Relaxed structures: AgInSe2

In AgInSe2, a fraction x of the Se atoms was replaced by S. Every composition used one cell of 8 atoms with 4 of these sites, and the atoms and the lattice relaxed.

Ag2In2Se3S (C2), relaxed in PBE (VASP):
{"group": "C2", "cell": {"a": 13.35, "b": 6.149, "c": 6.099, "beta": 116.73}, "sites": [["Ag", "4c", 0.1175, 0.8823, 0.8476], ["In", "4c", 0.1242, 0.3695, 0.3768], ["S", "2b", 0, 0.1401, 0.5], ["Se", "2a", 0, 0.6204, 0], ["Se", "4c", 0.2485, 0.118, 0.2479]]}
